Relaxed structures: ZnInAlO4

Films of ZnInAlO4 with (11-20) faces were cut to different thicknesses. Each has the bulk's composition, and bare surfaces. Indices refer to the conventional cell of the ordered crystal (R3m). The in-plane lattice was held at the bulk's, and all atoms relaxed.

The (11-20) surface of ZnInAlO4 (R3m), 4.9 Å film, relaxed in PBE:
21
Lattice="8.8471 -0.0012 0 -1.2244 5.5695 0 0 0 16.2946" pbc="T T F"
O 1.005 1.28 6.375
O 4.54 1.9 6.426
In -0.353 2.834 6.55
O 6.924 4.192 6.464
O 2.398 3.582 6.624
Al 2.738 1.853 6.689
Zn 5.043 3.739 6.662
O 2.947 0.733 8.147
Zn 5.47 1.213 8.147
O 7.5 1.591 8.147
O 0.344 4.079 8.147
Al 2.249 4.505 8.147
O 4.225 4.814 8.147
In -1.166 5.555 8.147
Al 2.738 1.853 9.605
Zn 5.043 3.739 9.633
In -0.353 2.834 9.745
O 2.398 3.582 9.671
O 6.924 4.192 9.83
O 1.005 1.28 9.92
O 4.54 1.9 9.868

The (11-20) surface of ZnInAlO4 (R3m), 6.6 Å film, relaxed in PBE:
28
Lattice="8.8471 -0.0012 0 -1.2244 5.5695 0 0 0 17.9418" pbc="T T F"
O 1.055 1.165 6.346
O 4.473 1.988 6.368
O 7.021 4.171 6.446
Al 2.72 1.809 6.722
In -0.154 2.889 6.686
O 2.129 3.496 6.688
Zn 5.182 3.725 6.744
In 0.018 0.02 7.978
Zn 5.482 1.186 7.963
O 7.435 1.631 8.04
O 4.15 4.76 8.092
O 3.093 0.743 8.2
Al 2.209 4.482 8.165
O 0.312 4.131 8.396
O 0.924 1.346 9.546
O 2.481 3.527 9.742
Al 2.821 1.697 9.777
O 4.763 1.975 9.85
O 6.822 4.416 9.902
In -0.594 2.804 9.964
Zn 4.87 3.971 9.979
Zn 5.795 0.94 11.197
Al 2.108 4.594 11.22
In 0.458 0.104 11.256
O 2.741 0.711 11.254
O 7.633 1.386 11.496
O 0.443 3.949 11.596
O 3.86 4.773 11.574

The (11-20) surface of ZnInAlO4 (R3m), 8.2 Å film, relaxed in PBE:
35
Lattice="8.8471 -0.0012 0 -1.2244 5.5695 0 0 0 19.5891" pbc="T T F"
O 1.063 1.153 6.367
O 4.487 1.968 6.41
O 7.037 4.183 6.449
In -0.142 2.891 6.604
Al 2.733 1.795 6.742
O 2.155 3.48 6.68
Zn 5.2 3.722 6.71
Zn 5.494 1.2 8.026
O 7.474 1.63 8.023
O 4.121 4.778 8.024
In 0.08 0.024 8.055
O 3.026 0.715 8.23
Al 2.205 4.458 8.178
O 0.335 4.076 8.332
O 0.923 1.283 9.795
Al 2.805 1.657 9.795
O 4.755 1.986 9.795
In 8.176 2.788 9.795
O 2.536 3.535 9.795
Zn 4.852 4.008 9.795
O 6.77 4.471 9.795
O 0.335 4.076 11.257
O 3.026 0.715 11.359
Al 2.205 4.458 11.411
In 0.08 0.024 11.534
Zn 5.494 1.2 11.563
O 7.474 1.63 11.566
O 4.121 4.778 11.565
Al 2.733 1.795 12.847
O 2.155 3.48 12.909
Zn 5.2 3.722 12.879
In -0.142 2.891 12.986
O 7.037 4.183 13.14
O 1.063 1.153 13.222
O 4.487 1.968 13.179
